Relaxed structures: Cd2HfO4

Biaxial strain was applied to Cd2HfO4 in the (001) plane. Positive strain is tensile. Indices refer to the conventional cell of the ordered crystal (C2/m). The atoms and the rest of the lattice relaxed, so that the only stress is the imposed one.

Cd2HfO4 (C2/m), relaxed in r2SCAN+rVV10 (our DFT code):
{"group": "C2/m", "cell": {"a": 10.985, "b": 3.258, "c": 5.74, "beta": 115.49}, "sites": [["Cd", "4i", 0.1825, 0.5, 0.6691], ["Hf", "2a", 0, 0, 0], ["O", "4i", 0.1175, 0, 0.389], ["O", "4i", 0.1191, 0.5, 0.9771]]}

Cd2HfO4 (C2/m), relaxed in MS-PBEl (VASP):
{"group": "C2/m", "cell": {"a": 11.346, "b": 3.307, "c": 5.771, "beta": 113.73}, "sites": [["Cd", "4i", 0.1791, 0.5, 0.6565], ["Hf", "2a", 0, 0, 0], ["O", "4i", 0.1045, 0.5, 0.9455], ["O", "4i", 0.1244, 0, 0.3759]]}

Cd2HfO4 (C2/m), relaxed in optB88-vdW (SIESTA):
{"group": "C2/m", "cell": {"a": 11.075, "b": 3.297, "c": 5.82, "beta": 115.29}, "sites": [["Cd", "4i", 0.181, 0.5, 0.6672], ["Hf", "2a", 0, 0, 0], ["O", "4i", 0.116, 0, 0.3857], ["O", "4i", 0.1186, 0.5, 0.9778]]}

Cd2HfO4 (C2/m), +0.75% biaxial strain in the (001) plane, relaxed in HSE06 (our DFT code):
{"group": "C2/m", "cell": {"a": 11.485, "b": 3.334, "c": 5.673, "beta": 112.76}, "sites": [["Cd", "4i", 0.1752, 0.5, 0.6434], ["Hf", "2a", 0, 0, 0], ["O", "4i", 0.0957, 0.5, 0.9231], ["O", "4i", 0.1313, 0, 0.372]]}

Cd2HfO4 (C2/m), +0.75% biaxial strain in the (001) plane, relaxed in PBEsol (our DFT code):
{"group": "C2/m", "cell": {"a": 11.16, "b": 3.297, "c": 5.686, "beta": 114.65}, "sites": [["Cd", "4i", 0.1825, 0.5, 0.6644], ["Hf", "2a", 0, 0, 0], ["O", "4i", 0.1106, 0.5, 0.9584], ["O", "4i", 0.1232, 0, 0.3867]]}

Cd2HfO4 (C2/m), +0.75% biaxial strain in the (001) plane, relaxed in r2SCAN (our DFT code):
{"group": "C2/m", "cell": {"a": 11.211, "b": 3.301, "c": 5.707, "beta": 114.96}, "sites": [["Cd", "4i", 0.1828, 0.5, 0.6654], ["Hf", "2a", 0, 0, 0], ["O", "4i", 0.1118, 0.5, 0.9619], ["O", "4i", 0.1224, 0, 0.3869]]}

Cd2HfO4 (C2/m), +0.75% biaxial strain in the (001) plane, relaxed in LDA (VASP):
{"group": "C2/m", "cell": {"a": 10.943, "b": 3.255, "c": 5.667, "beta": 115.41}, "sites": [["Cd", "4i", 0.1834, 0.5, 0.6699], ["Hf", "2a", 0, 0, 0], ["O", "4i", 0.1158, 0.5, 0.972], ["O", "4i", 0.1193, 0, 0.3895]]}

Cd2HfO4 (C2/m), +0.75% biaxial strain in the (001) plane, relaxed in r2SCAN+rVV10 (our DFT code):
{"group": "C2/m", "cell": {"a": 11.068, "b": 3.282, "c": 5.711, "beta": 115.53}, "sites": [["Cd", "4i", 0.1832, 0.5, 0.6691], ["Hf", "2a", 0, 0, 0], ["O", "4i", 0.1169, 0.5, 0.9737], ["O", "4i", 0.1191, 0, 0.39]]}

Cd2HfO4 (C2/m), +0.75% biaxial strain in the (001) plane, relaxed in MS-PBEl (VASP):
{"group": "C2/m", "cell": {"a": 11.463, "b": 3.335, "c": 5.75, "beta": 113.13}, "sites": [["Cd", "4i", 0.1763, 0.5, 0.6492], ["Hf", "2a", 0, 0, 0], ["O", "4i", 0.0988, 0.5, 0.9332], ["O", "4i", 0.1276, 0, 0.3716]]}

Cd2HfO4 (C2/m), +1.5% biaxial strain in the (001) plane, relaxed in HSE06 (our DFT code):
{"group": "C2/m", "cell": {"a": 11.574, "b": 3.359, "c": 5.651, "beta": 112.32}, "sites": [["Cd", "4i", 0.1725, 0.5, 0.6362], ["Hf", "2a", 0, 0, 0], ["O", "4i", 0.0908, 0.5, 0.9125], ["O", "4i", 0.1338, 0, 0.3676]]}

Cd2HfO4 (C2/m), +1.5% biaxial strain in the (001) plane, relaxed in PBEsol (our DFT code):
{"group": "C2/m", "cell": {"a": 11.242, "b": 3.321, "c": 5.658, "beta": 114.55}, "sites": [["Cd", "4i", 0.1824, 0.5, 0.663], ["Hf", "2a", 0, 0, 0], ["O", "4i", 0.1077, 0.5, 0.9533], ["O", "4i", 0.125, 0, 0.3866]]}

Cd2HfO4 (C2/m), +1.5% biaxial strain in the (001) plane, relaxed in r2SCAN (our DFT code):
{"group": "C2/m", "cell": {"a": 11.294, "b": 3.326, "c": 5.679, "beta": 114.88}, "sites": [["Cd", "4i", 0.1828, 0.5, 0.6642], ["Hf", "2a", 0, 0, 0], ["O", "4i", 0.1091, 0.5, 0.957], ["O", "4i", 0.1242, 0, 0.3869]]}

Cd2HfO4 (C2/m), +1.5% biaxial strain in the (001) plane, relaxed in LDA (VASP):
{"group": "C2/m", "cell": {"a": 11.023, "b": 3.279, "c": 5.638, "beta": 115.37}, "sites": [["Cd", "4i", 0.1837, 0.5, 0.6694], ["Hf", "2a", 0, 0, 0], ["O", "4i", 0.1134, 0.5, 0.9679], ["O", "4i", 0.1211, 0, 0.3901]]}

Cd2HfO4 (C2/m), +1.5% biaxial strain in the (001) plane, relaxed in r2SCAN+rVV10 (our DFT code):
{"group": "C2/m", "cell": {"a": 11.149, "b": 3.307, "c": 5.683, "beta": 115.52}, "sites": [["Cd", "4i", 0.1836, 0.5, 0.6687], ["Hf", "2a", 0, 0, 0], ["O", "4i", 0.1146, 0.5, 0.9698], ["O", "4i", 0.1208, 0, 0.3907]]}

Cd2HfO4 (C2/m), +1.5% biaxial strain in the (001) plane, relaxed in MS-PBEl (VASP):
{"group": "C2/m", "cell": {"a": 11.55, "b": 3.36, "c": 5.722, "beta": 112.92}, "sites": [["Cd", "4i", 0.1753, 0.5, 0.6459], ["Hf", "2a", 0, 0, 0], ["O", "4i", 0.0953, 0.5, 0.9265], ["O", "4i", 0.1296, 0, 0.3698]]}

Cd2HfO4 (C2/m), +2.25% biaxial strain in the (001) plane, relaxed in HSE06 (our DFT code) (doubtful: two programs disagree under PBEsol):
{"group": "C2/m", "cell": {"a": 11.665, "b": 3.383, "c": 5.627, "beta": 111.77}, "sites": [["Cd", "4i", 0.1688, 0.5, 0.6265], ["Hf", "2a", 0, 0, 0], ["O", "4i", 0.085, 0.5, 0.8997], ["O", "4i", 0.1367, 0, 0.3615]]}

Cd2HfO4 (C2/m), +2.25% biaxial strain in the (001) plane, relaxed in PBEsol (our DFT code) (doubtful: two programs disagree under PBEsol):
{"group": "C2/m", "cell": {"a": 11.326, "b": 3.346, "c": 5.629, "beta": 114.4}, "sites": [["Cd", "4i", 0.1819, 0.5, 0.6611], ["Hf", "2a", 0, 0, 0], ["O", "4i", 0.1046, 0.5, 0.9474], ["O", "4i", 0.1269, 0, 0.3861]]}

Cd2HfO4 (C2/m), +2.25% biaxial strain in the (001) plane, relaxed in r2SCAN (our DFT code) (doubtful: two programs disagree under PBEsol):
{"group": "C2/m", "cell": {"a": 11.377, "b": 3.351, "c": 5.651, "beta": 114.75}, "sites": [["Cd", "4i", 0.1825, 0.5, 0.6624], ["Hf", "2a", 0, 0, 0], ["O", "4i", 0.1061, 0.5, 0.9513], ["O", "4i", 0.126, 0, 0.3864]]}

Cd2HfO4 (C2/m), +2.25% biaxial strain in the (001) plane, relaxed in LDA (VASP):
{"group": "C2/m", "cell": {"a": 11.103, "b": 3.303, "c": 5.608, "beta": 115.34}, "sites": [["Cd", "4i", 0.184, 0.5, 0.6689], ["Hf", "2a", 0, 0, 0], ["O", "4i", 0.1109, 0.5, 0.9638], ["O", "4i", 0.1229, 0, 0.3907]]}

Cd2HfO4 (C2/m), +2.25% biaxial strain in the (001) plane, relaxed in r2SCAN+rVV10 (our DFT code):
{"group": "C2/m", "cell": {"a": 11.229, "b": 3.331, "c": 5.653, "beta": 115.49}, "sites": [["Cd", "4i", 0.1839, 0.5, 0.6683], ["Hf", "2a", 0, 0, 0], ["O", "4i", 0.1123, 0.5, 0.9659], ["O", "4i", 0.1225, 0, 0.3914]]}

Cd2HfO4 (C2/m), +2.25% biaxial strain in the (001) plane, relaxed in MS-PBEl (VASP):
{"group": "C2/m", "cell": {"a": 11.637, "b": 3.384, "c": 5.693, "beta": 112.65}, "sites": [["Cd", "4i", 0.1737, 0.5, 0.6414], ["Hf", "2a", 0, 0, 0], ["O", "4i", 0.0914, 0.5, 0.9185], ["O", "4i", 0.1317, 0, 0.3673]]}

Cd2HfO4 (C2/m), +2.25% biaxial strain in the (001) plane, relaxed in optB88-vdW (SIESTA):
{"group": "C2/m", "cell": {"a": 11.322, "b": 3.371, "c": 5.734, "beta": 115.35}, "sites": [["Cd", "4i", 0.1822, 0.5, 0.6664], ["Hf", "2a", 0, 0, 0], ["O", "4i", 0.112, 0.5, 0.9675], ["O", "4i", 0.1211, 0, 0.3883]]}

Cd2HfO4 (C2/m), +2.25% biaxial strain in the (001) plane, other dimensions held, relaxed in HSE06 (our DFT code):
{"group": "C2/m", "cell": {"a": 11.653, "b": 3.383, "c": 5.717, "beta": 113.63}, "sites": [["Cd", "4i", 0.171, 0.5, 0.6351], ["Hf", "2a", 0, 0, 0], ["O", "4i", 0.0893, 0.5, 0.9098], ["O", "4i", 0.1353, 0, 0.3687]]}

Cd2HfO4 (C2/m), +2.25% biaxial strain in the (001) plane, other dimensions held, relaxed in PBEsol (our DFT code):
{"group": "C2/m", "cell": {"a": 11.326, "b": 3.346, "c": 5.737, "beta": 115.19}, "sites": [["Cd", "4i", 0.1796, 0.5, 0.6584], ["Hf", "2a", 0, 0, 0], ["O", "4i", 0.1045, 0.5, 0.9455], ["O", "4i", 0.1274, 0, 0.384]]}

Cd2HfO4 (C2/m), +2.25% biaxial strain in the (001) plane, other dimensions held, relaxed in r2SCAN (our DFT code):
{"group": "C2/m", "cell": {"a": 11.378, "b": 3.351, "c": 5.758, "beta": 115.5}, "sites": [["Cd", "4i", 0.1802, 0.5, 0.6599], ["Hf", "2a", 0, 0, 0], ["O", "4i", 0.1061, 0.5, 0.9497], ["O", "4i", 0.1264, 0, 0.3844]]}

Cd2HfO4 (C2/m), +2.25% biaxial strain in the (001) plane, other dimensions held, relaxed in LDA (VASP):
{"group": "C2/m", "cell": {"a": 11.107, "b": 3.303, "c": 5.719, "beta": 115.88}, "sites": [["Cd", "4i", 0.1813, 0.5, 0.6652], ["Hf", "2a", 0, 0, 0], ["O", "4i", 0.11, 0.5, 0.9596], ["O", "4i", 0.1236, 0, 0.3873]]}

Cd2HfO4 (C2/m), +2.25% biaxial strain in the (001) plane, other dimensions held, relaxed in r2SCAN+rVV10 (our DFT code):
{"group": "C2/m", "cell": {"a": 11.234, "b": 3.331, "c": 5.763, "beta": 116.01}, "sites": [["Cd", "4i", 0.1815, 0.5, 0.6649], ["Hf", "2a", 0, 0, 0], ["O", "4i", 0.1117, 0.5, 0.9626], ["O", "4i", 0.123, 0, 0.3881]]}

Cd2HfO4 (C2/m), +2.25% biaxial strain in the (001) plane, other dimensions held, relaxed in MS-PBEl (VASP):
{"group": "C2/m", "cell": {"a": 11.632, "b": 3.384, "c": 5.796, "beta": 113.87}, "sites": [["Cd", "4i", 0.1736, 0.5, 0.6436], ["Hf", "2a", 0, 0, 0], ["O", "4i", 0.0932, 0.5, 0.9221], ["O", "4i", 0.1312, 0, 0.369]]}
